Orthorhombic MoTiN from first principles

MoTiN was modelled from HfTiN (Pmn21; itself made from Ti2N by substitution) by replacing Hf by Mo.

The geometry is from PBE (VASP, 520 eV cutoff) under symmetry constraints. Values from the machine-learned potential PET-OMAD-S follow a separate relaxation.

Computing times, on virtual CPUs of a shared server
Method | k-points | One run
PBE (VASP) | 11×7×7 | 3.6 min on 1 CPU
r2SCAN (VASP) | 11×7×7 | 8 min on 2 CPUs
PET-OMAD-S | n/a | under 1 s on 1 CPU
One run is the wall time to compute the 6-atom cell from scratch, at fixed geometry with those k-points, plus any analysis of its bands, orbitals and charges, which differs between methods.

The density of states is a broadened average over interpolated bands, and can be 20% or more from the value at the Fermi level itself.

The crystal is orthorhombic (Pmn21). Its primitive cell in JSON:
{"lattice_angstrom": [[0.0, 2.966, 0.0], [5.2061, 0.0, 0.0], [0.0, 0.0, -4.7192]], "species": ["N", "N", "Ti", "Ti", "Mo", "Mo"], "fractional": [[0.5, 0.2437, 0.5039], [0.0, 0.7563, 0.0039], [0.0, 0.0909, 0.7529], [0.5, 0.9091, 0.2529], [0.5, 0.586, 0.7432], [0.0, 0.414, 0.2432]]}

Formation energy (eV/atom): PBE gives −0.906, PET-OMAD-S gives −1.087
Volume per atom (Å³): PBE gives 12.15, PET-OMAD-S gives 11.73
Bulk modulus (GPa): PET-OMAD-S gives 241
Density of states at E_F (states/eV per atom): PBE gives 0.55

It has no band gap in PBE, and the states at the Fermi level are mainly Mo d and Ti d.

At 0 K, PET-OMAD-S finds no imaginary vibration in a supercell of 48 atoms.